Relaxed structures: CS2

Hydrostatic pressure was applied to CS2. The atoms and the lattice relaxed at each pressure.

CS2 (Pnma), relaxed in LDA (VASP):
{"group": "Pnma", "cell": {"a": 7.978, "b": 6.16, "c": 5.403}, "sites": [["C", "4c", 0.1333, 0.25, 0.4981], ["S", "4c", 0.018, 0.25, 0.7289], ["S", "4c", 0.2498, 0.25, 0.2687]]}

CS2 (Pnma), relaxed in vdW-DF3-opt2 (Quantum ESPRESSO):
{"group": "Pnma", "cell": {"a": 8.328, "b": 6.39, "c": 5.575}, "sites": [["C", "4c", 0.1319, 0.25, 0.5004], ["S", "4c", 0.0188, 0.25, 0.7241], ["S", "4c", 0.2457, 0.25, 0.2776]]}

CS2 (Pnma), relaxed in r2SCAN+D3(BJ)-ATM (our DFT code):
{"group": "Pnma", "cell": {"a": 8.415, "b": 6.555, "c": 5.713}, "sites": [["C", "4c", 0.1317, 0.25, 0.4998], ["S", "4c", 0.0207, 0.25, 0.7167], ["S", "4c", 0.2432, 0.25, 0.2834]]}

CS2 (Pnma), relaxed in PBEsol+D3(BJ) (SIESTA):
{"group": "Pnma", "cell": {"a": 8.287, "b": 6.227, "c": 5.418}, "sites": [["C", "4c", 0.1315, 0.25, 0.5021], ["S", "4c", 0.0157, 0.25, 0.7354], ["S", "4c", 0.2483, 0.25, 0.2699]]}

CS2 (Pnma), at 0.5 GPa, relaxed in HSE06+D3 (VASP):
{"group": "Pnma", "cell": {"a": 8.718, "b": 6.595, "c": 5.611}, "sites": [["C", "4c", 0.1321, 0.25, 0.5048], ["S", "4c", 0.0245, 0.25, 0.7227], ["S", "4c", 0.2402, 0.25, 0.2874]]}

CS2 (Pnma), at 0.5 GPa, relaxed in rVV10 (our DFT code):
{"group": "Pnma", "cell": {"a": 8.301, "b": 6.285, "c": 5.477}, "sites": [["C", "4c", 0.1319, 0.25, 0.502], ["S", "4c", 0.0182, 0.25, 0.7298], ["S", "4c", 0.2463, 0.25, 0.2752]]}

CS2 (Pnma), at 0.5 GPa, relaxed in r2SCAN+D3(BJ) (our DFT code):
{"group": "Pnma", "cell": {"a": 8.271, "b": 6.353, "c": 5.57}, "sites": [["C", "4c", 0.1313, 0.25, 0.5009], ["S", "4c", 0.0186, 0.25, 0.7236], ["S", "4c", 0.2445, 0.25, 0.279]]}

CS2 (Pnma), at 0.5 GPa, relaxed in r2SCAN+D3(BJ)-ATM (our DFT code):
{"group": "Pnma", "cell": {"a": 8.291, "b": 6.377, "c": 5.585}, "sites": [["C", "4c", 0.1313, 0.25, 0.5008], ["S", "4c", 0.0188, 0.25, 0.7228], ["S", "4c", 0.2443, 0.25, 0.2795]]}

CS2 (Pnma), at 0.5 GPa, relaxed in PBEsol+D3(BJ) (SIESTA):
{"group": "Pnma", "cell": {"a": 8.197, "b": 6.086, "c": 5.327}, "sites": [["C", "4c", 0.1309, 0.25, 0.5026], ["S", "4c", 0.0142, 0.25, 0.7403], ["S", "4c", 0.2487, 0.25, 0.2664]]}

CS2 (Pnma), at 1 GPa, relaxed in HSE06+D3 (VASP):
{"group": "Pnma", "cell": {"a": 8.54, "b": 6.428, "c": 5.506}, "sites": [["C", "4c", 0.1318, 0.25, 0.5048], ["S", "4c", 0.0224, 0.25, 0.7274], ["S", "4c", 0.2416, 0.25, 0.2829]]}

CS2 (Pnma), at 1 GPa, relaxed in rVV10 (our DFT code):
{"group": "Pnma", "cell": {"a": 8.215, "b": 6.187, "c": 5.415}, "sites": [["C", "4c", 0.1315, 0.25, 0.5023], ["S", "4c", 0.0169, 0.25, 0.733], ["S", "4c", 0.2469, 0.25, 0.2727]]}

CS2 (Pnma), at 1 GPa, relaxed in r2SCAN+D3(BJ) (our DFT code):
{"group": "Pnma", "cell": {"a": 8.187, "b": 6.232, "c": 5.485}, "sites": [["C", "4c", 0.1309, 0.25, 0.5015], ["S", "4c", 0.0172, 0.25, 0.7276], ["S", "4c", 0.2453, 0.25, 0.2762]]}

CS2 (Pnma), at 1 GPa, relaxed in r2SCAN+D3(BJ)-ATM (our DFT code):
{"group": "Pnma", "cell": {"a": 8.205, "b": 6.254, "c": 5.498}, "sites": [["C", "4c", 0.1309, 0.25, 0.5015], ["S", "4c", 0.0174, 0.25, 0.727], ["S", "4c", 0.2451, 0.25, 0.2767]]}

CS2 (Pnma), at 1 GPa, relaxed in PBEsol+D3(BJ) (SIESTA):
{"group": "Pnma", "cell": {"a": 8.148, "b": 5.975, "c": 5.254}, "sites": [["C", "4c", 0.1304, 0.25, 0.5031], ["S", "4c", 0.0129, 0.25, 0.7438], ["S", "4c", 0.2493, 0.25, 0.264]]}

CS2 (Pnma), at 1.5 GPa, relaxed in HSE06+D3 (VASP):
{"group": "Pnma", "cell": {"a": 8.383, "b": 6.313, "c": 5.437}, "sites": [["C", "4c", 0.1318, 0.25, 0.5044], ["S", "4c", 0.0209, 0.25, 0.7304], ["S", "4c", 0.2432, 0.25, 0.2793]]}

CS2 (Pnma), at 1.5 GPa, relaxed in rVV10 (our DFT code):
{"group": "Pnma", "cell": {"a": 8.164, "b": 6.102, "c": 5.359}, "sites": [["C", "4c", 0.1311, 0.25, 0.5027], ["S", "4c", 0.0158, 0.25, 0.7357], ["S", "4c", 0.2474, 0.25, 0.271]]}

CS2 (Pnma), at 1.5 GPa, relaxed in r2SCAN+D3(BJ)-ATM (our DFT code):
{"group": "Pnma", "cell": {"a": 8.139, "b": 6.155, "c": 5.43}, "sites": [["C", "4c", 0.1306, 0.25, 0.5019], ["S", "4c", 0.0163, 0.25, 0.7303], ["S", "4c", 0.2457, 0.25, 0.2745]]}

CS2 (Pnma), at 1.5 GPa, relaxed in PBEsol+D3(BJ) (SIESTA):
{"group": "Pnma", "cell": {"a": 8.114, "b": 5.882, "c": 5.192}, "sites": [["C", "4c", 0.1301, 0.25, 0.5034], ["S", "4c", 0.0119, 0.25, 0.7467], ["S", "4c", 0.2497, 0.25, 0.2621]]}

CS2 (Pnma), at 2 GPa, relaxed in HSE06+D3 (VASP):
{"group": "Pnma", "cell": {"a": 8.3, "b": 6.202, "c": 5.373}, "sites": [["C", "4c", 0.1314, 0.25, 0.5046], ["S", "4c", 0.0195, 0.25, 0.7332], ["S", "4c", 0.244, 0.25, 0.277]]}

CS2 (Pnma), at 2 GPa, relaxed in rVV10 (our DFT code):
{"group": "Pnma", "cell": {"a": 8.118, "b": 6.03, "c": 5.311}, "sites": [["C", "4c", 0.1307, 0.25, 0.503], ["S", "4c", 0.0149, 0.25, 0.7379], ["S", "4c", 0.2477, 0.25, 0.2694]]}

CS2 (Pnma), at 2 GPa, relaxed in r2SCAN+D3(BJ) (our DFT code):
{"group": "Pnma", "cell": {"a": 8.068, "b": 6.059, "c": 5.365}, "sites": [["C", "4c", 0.1303, 0.25, 0.5022], ["S", "4c", 0.0152, 0.25, 0.7334], ["S", "4c", 0.2464, 0.25, 0.2721]]}

CS2 (Pnma), at 2 GPa, relaxed in LDA (VASP):
{"group": "Pnma", "cell": {"a": 7.818, "b": 5.802, "c": 5.163}, "sites": [["C", "4c", 0.131, 0.25, 0.5006], ["S", "4c", 0.0132, 0.25, 0.7416], ["S", "4c", 0.2495, 0.75, 0.7617]]}

CS2 (Pnma), at 2 GPa, relaxed in vdW-DF3-opt2 (Quantum ESPRESSO):
{"group": "Pnma", "cell": {"a": 8.054, "b": 5.959, "c": 5.28}, "sites": [["C", "4c", 0.1302, 0.25, 0.5023], ["S", "4c", 0.0134, 0.25, 0.7382], ["S", "4c", 0.2482, 0.25, 0.2679]]}

CS2 (Pnma), at 2 GPa, relaxed in r2SCAN+D3(BJ)-ATM (our DFT code):
{"group": "Pnma", "cell": {"a": 8.084, "b": 6.076, "c": 5.375}, "sites": [["C", "4c", 0.1304, 0.25, 0.5023], ["S", "4c", 0.0154, 0.25, 0.7329], ["S", "4c", 0.2462, 0.25, 0.2726]]}

CS2 (Pnma), at 2 GPa, relaxed in PBEsol+D3(BJ) (SIESTA):
{"group": "Pnma", "cell": {"a": 8.078, "b": 5.806, "c": 5.142}, "sites": [["C", "4c", 0.1298, 0.25, 0.5037], ["S", "4c", 0.011, 0.25, 0.7491], ["S", "4c", 0.2498, 0.75, 0.7602]]}
